ScPtAgIn (F-43m)

This crystal was modelled from ScPtPdIn (F-43m) by replacing Pd by Ag.

How was it computed?
Structure relaxed by r2SCAN in our DFT code. Relaxed separately: the hybrid HSE06 (our DFT code).

Computing times, on virtual CPUs of a shared AMD EPYC server
Method | k-points | One run
r2SCAN (our DFT code) | 10×10×10 | 28 s on 1 CPU
SCAN (VASP) | 10×10×10 | not given
HSE12 (our DFT code) | 8×8×8 | 51 s on 4 CPUs
HSE06 (our DFT code) | 8×8×8 | 42 s on 4 CPUs
One run is the wall time to compute the 4-atom cell from scratch, at fixed geometry with those k-points, plus any analysis of its bands, orbitals and charges, which differs between methods.

The plasma energy is the unscreened one, from the bands' slopes on the Fermi surface, which was sampled on a fine grid of its own, and not on the k-mesh. It is not the plasmon's energy, which is shifted by transitions between bands. Among metals that have been measured, Drude fits to optical data mostly come within 10% of such values for simple and noble metals. They are up to about 40% lower for transition metals and their compounds, and lower still for strongly correlated ones. Spin-orbit coupling can matter with Pt: in tests on metals with 5d elements, it lowered the plasma energy by 5% typically and 17% at most. The resistivity is only the part that phonons cause in a perfect, ordered crystal, by the Boltzmann equation with harmonic phonons and no thermal expansion. ABINIT's is scaled to our DFT code's PBEsol plasma energy. In tests, half of 74 compounds measured 1.1 to 2 times r2SCAN's value, or 1.2 to 2.1 times PBEsol's, in part from their defects. A quarter measured more, carbides often several times as much, and a few about a third less than was computed. Spin-orbit coupling is left out, and can matter with Pt: in tests with Ta, W, Re, Ir and Pt, leaving it out put the resistivity 4 to 36% low. HSE06 tends to make a metal's bands too wide and its moments too large, so a GGA is often nearer to measurement.

Where are the atoms?
The crystal is cubic (F-43m). Its primitive cell in JSON:
{"lattice_angstrom": [[0.0, 3.3139, 3.3139], [3.3139, 0.0, 3.3139], [3.3139, 3.3139, 0.0]], "species": ["Sc", "Ag", "In", "Pt"], "fractional": [[0.0, 0.0, 0.0], [0.75, 0.75, 0.75], [0.5, 0.5, 0.5], [0.25, 0.25, 0.25]]}

What does the calculation predict?
Property | r2SCAN | HSE06
Formation energy (eV/atom) | −0.720 | −0.761
Volume per atom (Å³) | 18.20 | 18.28
Resistivity from phonons at 300 K (mean over directions), in μΩ cm | 23.5 | n/a
Drude plasma energy (mean over directions), in eV | 5.15 | n/a

It has no band gap in r2SCAN, and the states at the Fermi level are mainly Sc d and In p. It has none in HSE12 or HSE06 either. In ABINIT, PBEsol gives a resistivity from phonons at 300 K (mean over directions) of 28.2 μΩ cm (while in our DFT code it gives 25.0 μΩ cm).

What is known of its stability?
At 0 K, r2SCAN finds no imaginary vibration in a supercell of 256 atoms, though the machine-learned potential MACE-MPA-0 finds a vibration that is very soft or unstable.